Relaxed structures: Ga2Al3N5

In Ga2Al3N5, one Al atom in 15 (site 1 of 2) was replaced by Mg, Zn or In. All runs used one cell of 50 atoms, in which the atoms and the lattice relaxed.

Mg substituting for Al (site 1 of 2) in Ga2Al3N5 (I4/mmm), 1 in 15, relaxed in r2SCAN:
{"group": "I4", "cell": {"a": 6.524, "c": 20.629}, "sites": [["Al", "2a", 0, 0, 0.6992], ["Al", "2a", 0, 0, 0.8998], ["Al", "8c", 0.0996, 0.2987, 0.1989], ["Al", "8c", 0.1002, 0.3004, 0.4001], ["Al", "8c", 0.101, 0.3002, 0.6009], ["Ga", "2a", 0, 0, 0.2993], ["Ga", "2a", 0, 0, 0.5013], ["Ga", "8c", 0.0994, 0.2987, 0.0015], ["Ga", "8c", 0.1003, 0.3004, 0.7992], ["Mg", "2a", 0, 0, 0.0998], ["N", "2a", 0, 0, 0.2022], ["N", "2a", 0, 0, 0.3997], ["N", "2a", 0, 0, 0.6019], ["N", "2a", 0, 0, 0.7996], ["N", "2a", 0, 0, 0.9954], ["N", "8c", 0.1004, 0.2996, 0.4998], ["N", "8c", 0.1008, 0.3014, 0.8997], ["N", "8c", 0.1009, 0.3014, 0.2998], ["N", "8c", 0.1011, 0.2997, 0.6989], ["N", "8c", 0.1056, 0.3109, 0.1017]]}

Mg substituting for Al (site 1 of 2) in Ga2Al3N5 (I4/mmm), 1 in 15, relaxed in PBEsol:
{"group": "I4", "cell": {"a": 6.531, "c": 20.658}, "sites": [["Al", "2a", 0, 0, 0.6994], ["Al", "2a", 0, 0, 0.8997], ["Al", "8c", 0.0996, 0.2988, 0.199], ["Al", "8c", 0.1002, 0.3004, 0.4001], ["Al", "8c", 0.1012, 0.3001, 0.6008], ["Ga", "2a", 0, 0, 0.2994], ["Ga", "2a", 0, 0, 0.5013], ["Ga", "8c", 0.0994, 0.2988, 0.0016], ["Ga", "8c", 0.1003, 0.3004, 0.7992], ["Mg", "2a", 0, 0, 0.0998], ["N", "2a", 0, 0, 0.2022], ["N", "2a", 0, 0, 0.3996], ["N", "2a", 0, 0, 0.6019], ["N", "2a", 0, 0, 0.7996], ["N", "2a", 0, 0, 0.9953], ["N", "8c", 0.1003, 0.2996, 0.4997], ["N", "8c", 0.1008, 0.3013, 0.8996], ["N", "8c", 0.101, 0.2997, 0.6989], ["N", "8c", 0.101, 0.3015, 0.2998], ["N", "8c", 0.1056, 0.3109, 0.1017]]}

Zn substituting for Al (site 1 of 2) in Ga2Al3N5 (I4/mmm), 1 in 15, spin-polarized, relaxed in r2SCAN:
{"group": "I4", "cell": {"a": 6.524, "c": 20.634}, "sites": [["Al", "2a", 0, 0, 0.6991], ["Al", "2a", 0, 0, 0.899], ["Al", "8c", 0.0994, 0.2994, 0.1992], ["Al", "8c", 0.1002, 0.3005, 0.4], ["Al", "8c", 0.1039, 0.2998, 0.6009], ["Ga", "2a", 0, 0, 0.3002], ["Ga", "2a", 0, 0, 0.5014], ["Ga", "8c", 0.0989, 0.2986, 0.0012], ["Ga", "8c", 0.1005, 0.3003, 0.799], ["N", "2a", 0, 0, 0.2023], ["N", "2a", 0, 0, 0.3999], ["N", "2a", 0, 0, 0.6019], ["N", "2a", 0, 0, 0.7994], ["N", "2a", 0, 0, 0.9953], ["N", "8c", 0.1007, 0.3012, 0.2996], ["N", "8c", 0.1008, 0.3013, 0.8996], ["N", "8c", 0.1011, 0.2997, 0.5002], ["N", "8c", 0.1015, 0.2998, 0.6986], ["N", "8c", 0.1044, 0.3109, 0.1019], ["Zn", "2a", 0, 0, 0.1004]]}

Zn substituting for Al (site 1 of 2) in Ga2Al3N5 (I4/mmm), 1 in 15, spin-polarized, relaxed in PBEsol:
{"group": "I4", "cell": {"a": 6.531, "c": 20.655}, "sites": [["Al", "2a", 0, 0, 0.6992], ["Al", "2a", 0, 0, 0.8989], ["Al", "8c", 0.0993, 0.2994, 0.1992], ["Al", "8c", 0.1003, 0.3005, 0.4], ["Al", "8c", 0.1042, 0.2998, 0.6008], ["Ga", "2a", 0, 0, 0.3002], ["Ga", "2a", 0, 0, 0.5014], ["Ga", "8c", 0.0988, 0.2985, 0.0013], ["Ga", "8c", 0.1005, 0.3003, 0.799], ["N", "2a", 0, 0, 0.2023], ["N", "2a", 0, 0, 0.3999], ["N", "2a", 0, 0, 0.6019], ["N", "2a", 0, 0, 0.7994], ["N", "2a", 0, 0, 0.9954], ["N", "8c", 0.1007, 0.3013, 0.2996], ["N", "8c", 0.1008, 0.3013, 0.8997], ["N", "8c", 0.101, 0.2997, 0.5002], ["N", "8c", 0.1014, 0.2998, 0.6986], ["N", "8c", 0.1043, 0.3107, 0.1019], ["Zn", "2a", 0, 0, 0.1004]]}

In substituting for Al (site 1 of 2) in Ga2Al3N5 (I4/mmm), 1 in 15, relaxed in r2SCAN:
{"group": "I4", "cell": {"a": 6.553, "c": 20.734}, "sites": [["Al", "2a", 0, 0, 0.7001], ["Al", "2a", 0, 0, 0.8986], ["Al", "8c", 0.098, 0.2962, 0.6011], ["Al", "8c", 0.1007, 0.3002, 0.3992], ["Al", "8c", 0.1014, 0.3029, 0.201], ["Ga", "2a", 0, 0, 0.3003], ["Ga", "2a", 0, 0, 0.5005], ["Ga", "8c", 0.1007, 0.3003, 0.7995], ["Ga", "8c", 0.1011, 0.3032, 0.999], ["In", "2a", 0, 0, 0.0994], ["N", "2a", 0, 0, 0.2042], ["N", "2a", 0, 0, 0.3997], ["N", "2a", 0, 0, 0.6022], ["N", "2a", 0, 0, 0.7997], ["N", "2a", 0, 0, 0.9936], ["N", "8c", 0.101, 0.3018, 0.8994], ["N", "8c", 0.1011, 0.3018, 0.2999], ["N", "8c", 0.1014, 0.2997, 0.6991], ["N", "8c", 0.1017, 0.2997, 0.4999], ["N", "8c", 0.1081, 0.315, 0.1022]]}

In substituting for Al (site 1 of 2) in Ga2Al3N5 (I4/mmm), 1 in 15, relaxed in PBEsol:
{"group": "I4", "cell": {"a": 6.56, "c": 20.756}, "sites": [["Al", "2a", 0, 0, 0.7001], ["Al", "2a", 0, 0, 0.8984], ["Al", "8c", 0.0987, 0.2964, 0.601], ["Al", "8c", 0.1008, 0.3003, 0.3993], ["Al", "8c", 0.1013, 0.3028, 0.201], ["Ga", "2a", 0, 0, 0.3005], ["Ga", "2a", 0, 0, 0.5006], ["Ga", "8c", 0.1008, 0.3004, 0.7995], ["Ga", "8c", 0.1009, 0.3031, 0.9991], ["In", "2a", 0, 0, 0.0994], ["N", "2a", 0, 0, 0.2043], ["N", "2a", 0, 0, 0.3998], ["N", "2a", 0, 0, 0.6021], ["N", "2a", 0, 0, 0.7997], ["N", "2a", 0, 0, 0.9936], ["N", "8c", 0.101, 0.3018, 0.8994], ["N", "8c", 0.1011, 0.3018, 0.3], ["N", "8c", 0.1015, 0.2997, 0.699], ["N", "8c", 0.1017, 0.2997, 0.5], ["N", "8c", 0.1078, 0.315, 0.1022]]}
